Zr2TiAg3Zn3In3 (Cmm2)

Zr2TiAg3Zn3In3 was modelled from TiAgZnIn (P4mm) by replacing 66.7% of the Ti by Zr in an ordered pattern.

Structure relaxed by PBEsol in a DFT program. Relaxed separately: the hybrid HSE06 and the machine-learned potential MACE-MPA-0.

Computing times, on virtual CPUs of a shared AMD EPYC server
Method | k-points | One run
PBEsol | 7×7×4 | 1.7 min on 1 CPU
r2SCAN | 7×7×4 | 1.8 min on 1 CPU
HSE06 | 7×7×4 | 2.3 min on 8 CPUs
MACE-MPA-0 | n/a | under 1 s on 1 CPU
One run is the wall time to compute the 12-atom cell from scratch, at fixed geometry with those k-points, plus any analysis of its bands, orbitals and charges, which differs between methods.

HSE06 tends to make a metal's bands too wide and its moments too large, so a GGA is often nearer to measurement. The density of states is a broadened average over interpolated bands, and can be 20% or more from the value at the Fermi level itself.

The crystal is orthorhombic (Cmm2). Its primitive cell in extended XYZ format, in Å:
12
Lattice="3.0456 -3.0456 0 -3.0613 -6.1069 0 0 0 -7.6631" pbc="T T T"
Zr -3.033 -6.078 -0.001
Zr -0.034 -3.08 -0.001
Ti -0.011 -6.102 -7.645
Zn -1.533 -4.579 -5.847
Zn -1.512 -7.603 -5.847
Zn 1.49 -4.601 -5.847
Ag 3.038 -3.053 -4.239
Ag 0.002 -3.043 -4.239
Ag -0.011 -6.102 -4.229
In -1.533 -4.579 -2.193
In -1.524 -7.615 -2.205
In 1.503 -4.588 -2.205

Property | Method and value
Formation energy (eV/atom) | PBEsol gives −0.192, HSE06 gives −0.187, MACE-MPA-0 gives −0.145
Volume per atom (Å³) | PBEsol gives 17.83, HSE06 gives 18.57, MACE-MPA-0 gives 18.74
Bulk modulus (GPa) | PBEsol gives 106, MACE-MPA-0 gives 83
Density of states within 0.4 eV of E_F (states/eV per atom) | PBEsol gives 0.50, HSE06 gives 0.39
Shear modulus (GPa) | PBEsol gives 42, MACE-MPA-0 gives 31
Debye temperature from elasticity (K) | PBEsol gives 285, MACE-MPA-0 gives 245

It has no band gap in PBEsol, and the states at the Fermi level are mainly Zr d and Ti d. It has none in HSE06 either.

At 0 K, PBEsol finds no imaginary vibration at the zone centre.